Relaxed structures: InGa2P3

Biaxial strain was applied to InGa2P3 in the (0001) plane. Positive strain is tensile. Indices refer to the conventional cell of the ordered crystal (P3m1). On the cubic axes of the simpler crystal in which Ga and In aren't told apart, (0001) is of the type {111}. The atoms and the rest of the lattice relaxed, so that the only stress is the imposed one.

InGa2P3 (P3m1), relaxed in LDA (GPAW):
{"group": "P3m1", "cell": {"a": 3.931, "c": 9.66}, "sites": [["Ga", "1b", "1/3", "2/3", 0.3396], ["Ga", "1c", "2/3", "1/3", 0.6605], ["In", "1a", 0, 0, 0.9983], ["P", "1a", 0, 0, 0.7382], ["P", "1b", "1/3", "2/3", 0.0968], ["P", "1c", "2/3", "1/3", 0.4166]]}

InGa2P3 (P3m1), relaxed in SG4 (VASP):
{"group": "P3m1", "cell": {"a": 3.936, "c": 9.691}, "sites": [["Ga", "1b", "1/3", "2/3", 0.3405], ["Ga", "1c", "2/3", "1/3", 0.6595], ["In", "1a", 0, 0, 0.9977], ["P", "1a", 0, 0, 0.7364], ["P", "1b", "1/3", "2/3", 0.0992], ["P", "1c", "2/3", "1/3", 0.4168]]}

InGa2P3 (P3m1), -1.6% biaxial strain in the (0001) plane, relaxed in r2SCAN (VASP):
{"group": "P3m1", "cell": {"a": 3.895, "c": 9.814}, "sites": [["Ga", "1b", "1/3", "2/3", 0.3394], ["Ga", "1c", "2/3", "1/3", 0.6583], ["In", "1a", 0, 0, 0.9965], ["P", "1a", 0, 0, 0.7374], ["P", "1b", "1/3", "2/3", 0.1005], ["P", "1c", "2/3", "1/3", 0.4179]]}

InGa2P3 (P3m1), -1.6% biaxial strain in the (0001) plane, relaxed in PBEsol (Quantum ESPRESSO):
{"group": "P3m1", "cell": {"a": 3.881, "c": 9.784}, "sites": [["Ga", "1b", "1/3", "2/3", 0.3394], ["Ga", "1c", "2/3", "1/3", 0.6586], ["In", "1a", 0, 0, 0.9961], ["P", "1a", 0, 0, 0.7376], ["P", "1b", "1/3", "2/3", 0.1004], ["P", "1c", "2/3", "1/3", 0.4179]]}

InGa2P3 (P3m1), -1.6% biaxial strain in the (0001) plane, relaxed in LDA (GPAW):
{"group": "P3m1", "cell": {"a": 3.868, "c": 9.746}, "sites": [["Ga", "1b", "1/3", "2/3", 0.3387], ["Ga", "1c", "2/3", "1/3", 0.6593], ["In", "1a", 0, 0, 0.9964], ["P", "1a", 0, 0, 0.7392], ["P", "1b", "1/3", "2/3", 0.0985], ["P", "1c", "2/3", "1/3", 0.4179]]}

InGa2P3 (P3m1), -1.6% biaxial strain in the (0001) plane, relaxed in SG4 (VASP):
{"group": "P3m1", "cell": {"a": 3.873, "c": 9.774}, "sites": [["Ga", "1b", "1/3", "2/3", 0.3397], ["Ga", "1c", "2/3", "1/3", 0.6583], ["In", "1a", 0, 0, 0.9958], ["P", "1a", 0, 0, 0.7373], ["P", "1b", "1/3", "2/3", 0.1009], ["P", "1c", "2/3", "1/3", 0.418]]}

InGa2P3 (P3m1), -0.8% biaxial strain in the (0001) plane, relaxed in r2SCAN (VASP):
{"group": "P3m1", "cell": {"a": 3.927, "c": 9.775}, "sites": [["Ga", "1b", "1/3", "2/3", 0.3398], ["Ga", "1c", "2/3", "1/3", 0.6589], ["In", "1a", 0, 0, 0.9974], ["P", "1a", 0, 0, 0.737], ["P", "1b", "1/3", "2/3", 0.0996], ["P", "1c", "2/3", "1/3", 0.4173]]}

InGa2P3 (P3m1), -0.8% biaxial strain in the (0001) plane, relaxed in PBEsol (Quantum ESPRESSO):
{"group": "P3m1", "cell": {"a": 3.912, "c": 9.743}, "sites": [["Ga", "1b", "1/3", "2/3", 0.3398], ["Ga", "1c", "2/3", "1/3", 0.6591], ["In", "1a", 0, 0, 0.9971], ["P", "1a", 0, 0, 0.7372], ["P", "1b", "1/3", "2/3", 0.0995], ["P", "1c", "2/3", "1/3", 0.4173]]}

InGa2P3 (P3m1), -0.8% biaxial strain in the (0001) plane, relaxed in LDA (GPAW):
{"group": "P3m1", "cell": {"a": 3.9, "c": 9.702}, "sites": [["Ga", "1b", "1/3", "2/3", 0.3391], ["Ga", "1c", "2/3", "1/3", 0.6599], ["In", "1a", 0, 0, 0.9974], ["P", "1a", 0, 0, 0.7387], ["P", "1b", "1/3", "2/3", 0.0977], ["P", "1c", "2/3", "1/3", 0.4172]]}

InGa2P3 (P3m1), -0.8% biaxial strain in the (0001) plane, relaxed in SG4 (VASP):
{"group": "P3m1", "cell": {"a": 3.905, "c": 9.732}, "sites": [["Ga", "1b", "1/3", "2/3", 0.3401], ["Ga", "1c", "2/3", "1/3", 0.6589], ["In", "1a", 0, 0, 0.9968], ["P", "1a", 0, 0, 0.7368], ["P", "1b", "1/3", "2/3", 0.1], ["P", "1c", "2/3", "1/3", 0.4174]]}

InGa2P3 (P3m1), +0.8% biaxial strain in the (0001) plane, relaxed in r2SCAN (VASP):
{"group": "P3m1", "cell": {"a": 3.99, "c": 9.704}, "sites": [["Ga", "1b", "1/3", "2/3", 0.3403], ["Ga", "1c", "2/3", "1/3", 0.6598], ["In", "1a", 0, 0, 0.9992], ["P", "1a", 0, 0, 0.7363], ["P", "1b", "1/3", "2/3", 0.0981], ["P", "1c", "2/3", "1/3", 0.4163]]}

InGa2P3 (P3m1), +0.8% biaxial strain in the (0001) plane, relaxed in PBEsol (Quantum ESPRESSO):
{"group": "P3m1", "cell": {"a": 3.975, "c": 9.664}, "sites": [["Ga", "1b", "1/3", "2/3", 0.3405], ["Ga", "1c", "2/3", "1/3", 0.6603], ["In", "1a", 0, 0, 0.9989], ["P", "1a", 0, 0, 0.7364], ["P", "1b", "1/3", "2/3", 0.0978], ["P", "1c", "2/3", "1/3", 0.4162]]}

InGa2P3 (P3m1), +0.8% biaxial strain in the (0001) plane, relaxed in LDA (GPAW):
{"group": "P3m1", "cell": {"a": 3.962, "c": 9.618}, "sites": [["Ga", "1b", "1/3", "2/3", 0.34], ["Ga", "1c", "2/3", "1/3", 0.6611], ["In", "1a", 0, 0, 0.9992], ["P", "1a", 0, 0, 0.7377], ["P", "1b", "1/3", "2/3", 0.096], ["P", "1c", "2/3", "1/3", 0.416]]}

InGa2P3 (P3m1), +0.8% biaxial strain in the (0001) plane, relaxed in SG4 (VASP):
{"group": "P3m1", "cell": {"a": 3.968, "c": 9.65}, "sites": [["Ga", "1b", "1/3", "2/3", 0.3408], ["Ga", "1c", "2/3", "1/3", 0.6601], ["In", "1a", 0, 0, 0.9987], ["P", "1a", 0, 0, 0.7359], ["P", "1b", "1/3", "2/3", 0.0983], ["P", "1c", "2/3", "1/3", 0.4162]]}

InGa2P3 (P3m1), +1.6% biaxial strain in the (0001) plane, relaxed in r2SCAN (VASP):
{"group": "P3m1", "cell": {"a": 4.021, "c": 9.667}, "sites": [["Ga", "1b", "1/3", "2/3", 0.3406], ["Ga", "1c", "2/3", "1/3", 0.6603], ["In", "1a", 0, 0, 0], ["P", "1a", 0, 0, 0.736], ["P", "1b", "1/3", "2/3", 0.0972], ["P", "1c", "2/3", "1/3", 0.4158]]}

InGa2P3 (P3m1), +1.6% biaxial strain in the (0001) plane, relaxed in PBEsol (Quantum ESPRESSO):
{"group": "P3m1", "cell": {"a": 4.007, "c": 9.626}, "sites": [["Ga", "1b", "1/3", "2/3", 0.3408], ["Ga", "1c", "2/3", "1/3", 0.6608], ["In", "1a", 0, 0, 0.9998], ["P", "1a", 0, 0, 0.736], ["P", "1b", "1/3", "2/3", 0.097], ["P", "1c", "2/3", "1/3", 0.4157]]}

InGa2P3 (P3m1), +1.6% biaxial strain in the (0001) plane, relaxed in LDA (GPAW):
{"group": "P3m1", "cell": {"a": 3.994, "c": 9.577}, "sites": [["Ga", "1b", "1/3", "2/3", 0.3404], ["Ga", "1c", "2/3", "1/3", 0.6616], ["In", "1a", 0, 0, 0.0001], ["P", "1a", 0, 0, 0.7373], ["P", "1b", "1/3", "2/3", 0.0952], ["P", "1c", "2/3", "1/3", 0.4154]]}

InGa2P3 (P3m1), +1.6% biaxial strain in the (0001) plane, relaxed in SG4 (VASP):
{"group": "P3m1", "cell": {"a": 3.999, "c": 9.61}, "sites": [["Ga", "1b", "1/3", "2/3", 0.3412], ["Ga", "1c", "2/3", "1/3", 0.6607], ["In", "1a", 0, 0, 0.9996], ["P", "1a", 0, 0, 0.7355], ["P", "1b", "1/3", "2/3", 0.0974], ["P", "1c", "2/3", "1/3", 0.4156]]}

InGa2P3 (P3m1), +1.6% biaxial strain in the (0001) plane, other dimensions held, relaxed in r2SCAN (VASP):
{"group": "P3m1", "cell": {"a": 4.021, "c": 9.743}, "sites": [["Ga", "1b", "1/3", "2/3", 0.3401], ["Ga", "1c", "2/3", "1/3", 0.6599], ["In", "1a", 0, 0, 0.9997], ["P", "1a", 0, 0, 0.7364], ["P", "1b", "1/3", "2/3", 0.0976], ["P", "1c", "2/3", "1/3", 0.4162]]}

InGa2P3 (P3m1), +1.6% biaxial strain in the (0001) plane, other dimensions held, relaxed in PBEsol (Quantum ESPRESSO):
{"group": "P3m1", "cell": {"a": 4.007, "c": 9.703}, "sites": [["Ga", "1b", "1/3", "2/3", 0.3403], ["Ga", "1c", "2/3", "1/3", 0.6604], ["In", "1a", 0, 0, 0.9995], ["P", "1a", 0, 0, 0.7365], ["P", "1b", "1/3", "2/3", 0.0973], ["P", "1c", "2/3", "1/3", 0.4161]]}

InGa2P3 (P3m1), +1.6% biaxial strain in the (0001) plane, other dimensions held, relaxed in LDA (GPAW):
{"group": "P3m1", "cell": {"a": 3.994, "c": 9.66}, "sites": [["Ga", "1b", "1/3", "2/3", 0.3399], ["Ga", "1c", "2/3", "1/3", 0.6611], ["In", "1a", 0, 0, 0.9997], ["P", "1a", 0, 0, 0.7377], ["P", "1b", "1/3", "2/3", 0.0956], ["P", "1c", "2/3", "1/3", 0.4159]]}

InGa2P3 (P3m1), +1.6% biaxial strain in the (0001) plane, other dimensions held, relaxed in SG4 (VASP):
{"group": "P3m1", "cell": {"a": 3.999, "c": 9.691}, "sites": [["Ga", "1b", "1/3", "2/3", 0.3406], ["Ga", "1c", "2/3", "1/3", 0.6602], ["In", "1a", 0, 0, 0.9992], ["P", "1a", 0, 0, 0.736], ["P", "1b", "1/3", "2/3", 0.0978], ["P", "1c", "2/3", "1/3", 0.4161]]}
